Relaxed structures: SnSiTe

The amount of Ge in a sheet of SnSiTe was varied, by putting it in place of one Si atom in cells of 54, 24 and 12 atoms. In each cell the atoms and the in-plane lattice relaxed.

A sheet of SnSiTe, relaxed in PBEsol (our DFT code):
6
Lattice="3.6953 0 0 0 3.6953 0 0 0 21.0756" pbc="T T F"
Te 1.848 0 6.634
Sn 0 1.848 8.12
Si 0 0 10.538
Si 1.848 1.848 10.538
Sn 1.848 0 12.956
Te 0 1.848 14.442

A sheet of SnSiTe, relaxed in PW91 (Quantum ESPRESSO):
6
Lattice="3.7475 0 0 0 3.7475 0 0 0 21.0756" pbc="T T F"
Te 1.874 0 6.552
Sn 0 1.874 8.061
Si 0 0 10.538
Si 1.874 1.874 10.538
Sn 1.874 0 13.015
Te 0 1.874 14.524

Ge substituting for Si in a sheet of SnSiTe, 5.56% Ge, relaxed in PBEsol (our DFT code):
54
Lattice="11.1615 0 0 0 11.1615 0 0 0 21.0756" pbc="T T F"
Te 1.856 0 6.717
Te 5.581 0 6.701
Te 9.306 0 6.717
Te 1.861 3.726 6.715
Te 5.581 3.726 6.718
Te 9.301 3.726 6.715
Te 1.861 7.435 6.715
Te 5.581 7.435 6.718
Te 9.301 7.435 6.715
Sn 0 1.878 8.18
Sn 3.723 1.856 8.171
Sn 7.439 1.856 8.171
Sn 0 5.581 8.203
Sn 3.718 5.581 8.182
Sn 7.444 5.581 8.182
Sn 0 9.283 8.18
Sn 3.723 9.306 8.171
Sn 7.439 9.306 8.171
Ge 0 0 10.538
Si 3.712 0 10.542
Si 7.449 0 10.542
Si 1.918 1.918 10.538
Si 5.581 1.88 10.528
Si 9.244 1.918 10.538
Si 0 3.712 10.534
Si 3.727 3.727 10.538
Si 7.435 3.727 10.538
Si 1.88 5.581 10.548
Si 5.581 5.581 10.538
Si 9.282 5.581 10.548
Si 0 7.449 10.534
Si 3.727 7.435 10.538
Si 7.435 7.435 10.538
Si 1.918 9.244 10.538
Si 9.244 9.244 10.538
Si 5.581 9.282 10.528
Sn 1.878 0 12.895
Sn 5.581 0 12.873
Sn 9.283 0 12.895
Sn 1.856 3.723 12.905
Sn 5.581 3.718 12.893
Sn 9.306 3.723 12.905
Sn 1.856 7.439 12.905
Sn 5.581 7.444 12.893
Sn 9.306 7.439 12.905
Te 0 1.856 14.358
Te 3.726 1.861 14.361
Te 7.435 1.861 14.361
Te 0 5.581 14.375
Te 3.726 5.581 14.358
Te 7.435 5.581 14.358
Te 0 9.306 14.358
Te 3.726 9.301 14.361
Te 7.435 9.301 14.361

Ge substituting for Si in a sheet of SnSiTe, 12.5% Ge, relaxed in PBEsol (our DFT code):
24
Lattice="7.4392 0 0 0 7.4392 0 0 0 21.0756" pbc="T T F"
Te 1.866 3.72 6.648
Te 5.573 3.72 6.648
Te 1.853 0 6.664
Te 5.586 0 6.664
Sn 0 1.879 8.117
Sn 3.72 1.855 8.111
Sn 0 5.56 8.117
Sn 3.72 5.585 8.111
Ge 0 0 10.538
Si 3.72 0 10.542
Si 1.906 1.906 10.538
Si 5.534 1.906 10.538
Si 0 3.72 10.533
Si 3.72 3.72 10.538
Si 1.906 5.534 10.538
Si 5.534 5.534 10.538
Sn 1.879 0 12.958
Sn 5.56 0 12.958
Sn 1.855 3.72 12.965
Sn 5.585 3.72 12.965
Te 0 1.853 14.412
Te 3.72 1.866 14.427
Te 0 5.586 14.412
Te 3.72 5.573 14.427

Ge substituting for Si in a sheet of SnSiTe, 25% Ge, relaxed in PBEsol (our DFT code):
12
Lattice="-3.7432 3.7432 0 -3.7432 -3.7432 0 0 0 21.0756" pbc="T T F"
Te -5.622 0 6.662
Te -1.864 0 6.662
Sn -3.743 -1.848 8.095
Sn -3.743 1.848 8.095
Si -1.872 -1.872 10.538
Si -3.743 0 10.538
Ge 0 0 10.538
Si -1.872 1.872 10.538
Sn -5.591 0 12.98
Sn -1.895 0 12.98
Te -3.743 -1.879 14.413
Te -3.743 1.879 14.413

Ge substituting for Si in a sheet of SnSiTe, 25% Ge, relaxed in PW91 (Quantum ESPRESSO):
12
Lattice="-3.7946 3.7946 0 -3.7946 -3.7946 0 0 0 21.0756" pbc="T T F"
Te -5.7 0 6.577
Te -1.889 0 6.577
Sn -3.795 -1.872 8.037
Sn -3.795 1.872 8.037
Si -1.897 -1.897 10.538
Si -3.795 0 10.538
Ge 0 0 10.538
Si -1.897 1.897 10.538
Sn -5.667 0 13.039
Sn -1.922 0 13.039
Te -3.795 -1.905 14.498
Te -3.795 1.905 14.498
